Relaxed structures: ZrTi2N3

Biaxial strain was applied to ZrTi2N3 in the (010) plane. Positive strain is tensile. Indices refer to the conventional cell of the ordered crystal (C2/m). On the cubic axes of the simpler crystal in which Ti and Zr aren't told apart, (010) is of the type {110}. The atoms and the rest of the lattice relaxed, so that the only stress is the imposed one.

ZrTi2N3 (C2/m), -2.4% biaxial strain in the (010) plane, relaxed in r2SCAN (VASP):
{"group": "C2/m", "cell": {"a": 13.185, "b": 3.143, "c": 6.032, "beta": 103.4}, "sites": [["N", "2b", 0, 0.5, 0], ["N", "2d", 0, 0.5, 0.5], ["N", "4i", 0.1618, 0, 0.8223], ["N", "4i", 0.1674, 0, 0.3458], ["Ti", "4i", 0.0001, 0, 0.2648], ["Ti", "4i", 0.162, 0.5, 0.5797], ["Zr", "4i", 0.165, 0.5, 0.0875]]}

ZrTi2N3 (C2/m), -2.4% biaxial strain in the (010) plane, relaxed in PBEsol (VASP):
{"group": "C2/m", "cell": {"a": 13.083, "b": 3.116, "c": 5.985, "beta": 103.38}, "sites": [["N", "2b", 0, 0.5, 0], ["N", "2d", 0, 0.5, 0.5], ["N", "4i", 0.1612, 0, 0.8208], ["N", "4i", 0.1675, 0, 0.3469], ["Ti", "4i", 0.0005, 0, 0.2627], ["Ti", "4i", 0.1626, 0.5, 0.5801], ["Zr", "4i", 0.1656, 0.5, 0.0874]]}

ZrTi2N3 (C2/m), -1.2% biaxial strain in the (010) plane, relaxed in r2SCAN (VASP):
{"group": "C2/m", "cell": {"a": 13.347, "b": 3.115, "c": 6.106, "beta": 103.4}, "sites": [["N", "2b", 0, 0.5, 0], ["N", "2d", 0, 0.5, 0.5], ["N", "4i", 0.1623, 0, 0.822], ["N", "4i", 0.1672, 0, 0.3462], ["Ti", "4i", 0.0003, 0, 0.736], ["Ti", "4i", 0.1616, 0.5, 0.5792], ["Zr", "4i", 0.1647, 0.5, 0.0875]]}

ZrTi2N3 (C2/m), -1.2% biaxial strain in the (010) plane, relaxed in PBEsol (VASP):
{"group": "C2/m", "cell": {"a": 13.244, "b": 3.089, "c": 6.059, "beta": 103.38}, "sites": [["N", "2b", 0, 0.5, 0], ["N", "2d", 0, 0.5, 0.5], ["N", "4i", 0.1616, 0, 0.8205], ["N", "4i", 0.1673, 0, 0.3472], ["Ti", "4i", 0, 0, 0.2622], ["Ti", "4i", 0.1623, 0.5, 0.5798], ["Zr", "4i", 0.1653, 0.5, 0.0873]]}

ZrTi2N3 (C2/m), +1.2% biaxial strain in the (010) plane, relaxed in r2SCAN (VASP):
{"group": "C2/m", "cell": {"a": 13.671, "b": 3.066, "c": 6.255, "beta": 103.4}, "sites": [["N", "2b", 0, 0.5, 0], ["N", "2d", 0, 0.5, 0.5], ["N", "4i", 0.1634, 0, 0.8216], ["N", "4i", 0.1666, 0, 0.3472], ["Ti", "4i", 0.0014, 0, 0.7385], ["Ti", "4i", 0.1597, 0.5, 0.5774], ["Zr", "4i", 0.164, 0.5, 0.0878]]}

ZrTi2N3 (C2/m), +1.2% biaxial strain in the (010) plane, relaxed in PBEsol (VASP):
{"group": "C2/m", "cell": {"a": 13.566, "b": 3.04, "c": 6.206, "beta": 103.38}, "sites": [["N", "2b", 0, 0.5, 0], ["N", "2d", 0, 0.5, 0.5], ["N", "4i", 0.1626, 0, 0.82], ["N", "4i", 0.1667, 0, 0.348], ["Ti", "4i", 0.0011, 0, 0.7394], ["Ti", "4i", 0.1609, 0.5, 0.5784], ["Zr", "4i", 0.1647, 0.5, 0.0876]]}

ZrTi2N3 (C2/m), +2.4% biaxial strain in the (010) plane, relaxed in r2SCAN (VASP):
{"group": "C2/m", "cell": {"a": 13.833, "b": 3.044, "c": 6.329, "beta": 103.4}, "sites": [["N", "2b", 0, 0.5, 0], ["N", "2d", 0, 0.5, 0.5], ["N", "4i", 0.1639, 0, 0.8213], ["N", "4i", 0.1659, 0, 0.3477], ["Ti", "4i", 0.0019, 0, 0.7401], ["Ti", "4i", 0.158, 0.5, 0.5761], ["Zr", "4i", 0.1635, 0.5, 0.0882]]}

ZrTi2N3 (C2/m), +2.4% biaxial strain in the (010) plane, relaxed in PBEsol (VASP):
{"group": "C2/m", "cell": {"a": 13.727, "b": 3.018, "c": 6.28, "beta": 103.38}, "sites": [["N", "2b", 0, 0.5, 0], ["N", "2d", 0, 0.5, 0.5], ["N", "4i", 0.1631, 0, 0.82], ["N", "4i", 0.1661, 0, 0.3486], ["Ti", "4i", 0.0019, 0, 0.7406], ["Ti", "4i", 0.1591, 0.5, 0.5772], ["Zr", "4i", 0.1643, 0.5, 0.088]]}

ZrTi2N3 (C2/m), +2.4% biaxial strain in the (010) plane, other dimensions held, relaxed in r2SCAN (VASP):
{"group": "C2/m", "cell": {"a": 13.833, "b": 3.09, "c": 6.329, "beta": 103.4}, "sites": [["N", "2b", 0, 0.5, 0], ["N", "2d", 0, 0.5, 0.5], ["N", "4i", 0.1638, 0, 0.8225], ["N", "4i", 0.1658, 0, 0.3464], ["Ti", "4i", 0.0017, 0, 0.7374], ["Ti", "4i", 0.1581, 0.5, 0.5762], ["Zr", "4i", 0.1632, 0.5, 0.0881]]}

ZrTi2N3 (C2/m), +2.4% biaxial strain in the (010) plane, other dimensions held, relaxed in PBEsol (VASP):
{"group": "C2/m", "cell": {"a": 13.727, "b": 3.064, "c": 6.28, "beta": 103.38}, "sites": [["N", "2b", 0, 0.5, 0], ["N", "2d", 0, 0.5, 0.5], ["N", "4i", 0.1631, 0, 0.8209], ["N", "4i", 0.166, 0, 0.3475], ["Ti", "4i", 0.0016, 0, 0.7388], ["Ti", "4i", 0.1593, 0.5, 0.5773], ["Zr", "4i", 0.1641, 0.5, 0.0879]]}
